Relaxed structures: Cu2NiSn

In Cu2NiSn, every Cu atom was replaced by Pd, Ag or Au. Each began in the structure of Cu2NiSn, and the atoms and the lattice relaxed within its symmetry.

Cu2NiSn (P4/mmm), relaxed in PBEsol (our DFT code):
{"group": "P4/mmm", "cell": {"a": 3.699, "c": 3.878}, "sites": [["Cu", "2e", 0, 0.5, 0.5], ["Ni", "1a", 0, 0, 0], ["Sn", "1c", 0.5, 0.5, 0]]}

Cu2NiSn (P4/mmm), relaxed in MS-B86bl (VASP):
{"group": "P4/mmm", "cell": {"a": 3.704, "c": 3.905}, "sites": [["Cu", "2e", 0, 0.5, 0.5], ["Ni", "1a", 0, 0, 0], ["Sn", "1c", 0.5, 0.5, 0]]}

Cu2NiSn (P4/mmm), relaxed in BLYP (SIESTA):
{"group": "P4/mmm", "cell": {"a": 3.802, "c": 4.055}, "sites": [["Cu", "2e", 0, 0.5, 0.5], ["Ni", "1a", 0, 0, 0], ["Sn", "1c", 0.5, 0.5, 0]]}

Pd2NiSn (P4/mmm), relaxed in MS-B86bl (VASP):
{"group": "P4/mmm", "cell": {"a": 3.907, "c": 3.882}, "sites": [["Ni", "1a", 0, 0, 0], ["Pd", "2e", 0, 0.5, 0.5], ["Sn", "1c", 0.5, 0.5, 0]]}

Pd2NiSn (P4/mmm), relaxed in BLYP (SIESTA):
{"group": "P4/mmm", "cell": {"a": 4.039, "c": 4.05}, "sites": [["Ni", "1a", 0, 0, 0], ["Pd", "2e", 0, 0.5, 0.5], ["Sn", "1c", 0.5, 0.5, 0]]}

Ag2NiSn (P4/mmm), relaxed in r2SCAN (our DFT code):
{"group": "P4/mmm", "cell": {"a": 3.898, "c": 4.367}, "sites": [["Ag", "2e", 0, 0.5, 0.5], ["Ni", "1a", 0, 0, 0], ["Sn", "1c", 0.5, 0.5, 0]]}

Ag2NiSn (P4/mmm), relaxed in MS-B86bl (VASP):
{"group": "P4/mmm", "cell": {"a": 3.902, "c": 4.314}, "sites": [["Ag", "2e", 0, 0.5, 0.5], ["Ni", "1a", 0, 0, 0], ["Sn", "1c", 0.5, 0.5, 0]]}

Ag2NiSn (P4/mmm), relaxed in BLYP (SIESTA):
{"group": "P4/mmm", "cell": {"a": 4.008, "c": 4.559}, "sites": [["Ag", "2e", 0, 0.5, 0.5], ["Ni", "1a", 0, 0, 0], ["Sn", "1c", 0.5, 0.5, 0]]}

Au2NiSn (P4/mmm), unstable to distortion according to a learned potential, relaxed in PBEsol (our DFT code):
{"group": "P4/mmm", "cell": {"a": 3.989, "c": 4.122}, "sites": [["Au", "2e", 0, 0.5, 0.5], ["Ni", "1a", 0, 0, 0], ["Sn", "1c", 0.5, 0.5, 0]]}

Au2NiSn (P4/mmm), unstable to distortion according to a learned potential, relaxed in MS-B86bl (VASP):
{"group": "P4/mmm", "cell": {"a": 4.005, "c": 4.105}, "sites": [["Au", "2e", 0, 0.5, 0.5], ["Ni", "1a", 0, 0, 0], ["Sn", "1c", 0.5, 0.5, 0]]}

Au2NiSn (P4/mmm), unstable to distortion according to a learned potential, relaxed in BLYP (SIESTA):
{"group": "P4/mmm", "cell": {"a": 4.208, "c": 4.162}, "sites": [["Au", "2e", 0, 0.5, 0.5], ["Ni", "1a", 0, 0, 0], ["Sn", "1c", 0.5, 0.5, 0]]}

Ag2NiSn (P4/mmm), held on the lattice of Cu2NiSn, spin-polarized, relaxed in PBEsol (our DFT code):
{"group": "P4/mmm", "cell": {"a": 3.698, "c": 3.878}, "sites": [["Ag", "2e", 0, 0.5, 0.5], ["Ni", "1a", 0, 0, 0], ["Sn", "1c", 0.5, 0.5, 0]]}

Ag2NiSn (P4/mmm), held on the lattice of Cu2NiSn, spin-polarized, relaxed in r2SCAN (our DFT code):
{"group": "P4/mmm", "cell": {"a": 3.709, "c": 3.908}, "sites": [["Ag", "2e", 0, 0.5, 0.5], ["Ni", "1a", 0, 0, 0], ["Sn", "1c", 0.5, 0.5, 0]]}

Ag2NiSn (P4/mmm), held on the lattice of Cu2NiSn, spin-polarized, relaxed in MS-B86bl (VASP):
{"group": "P4/mmm", "cell": {"a": 3.704, "c": 3.905}, "sites": [["Ag", "2e", 0, 0.5, 0.5], ["Ni", "1a", 0, 0, 0], ["Sn", "1c", 0.5, 0.5, 0]]}

Ag2NiSn (P4/mmm), held on the lattice of Cu2NiSn, spin-polarized, relaxed in BLYP (SIESTA):
{"group": "P4/mmm", "cell": {"a": 3.803, "c": 4.054}, "sites": [["Ag", "2e", 0, 0.5, 0.5], ["Ni", "1a", 0, 0, 0], ["Sn", "1c", 0.5, 0.5, 0]]}
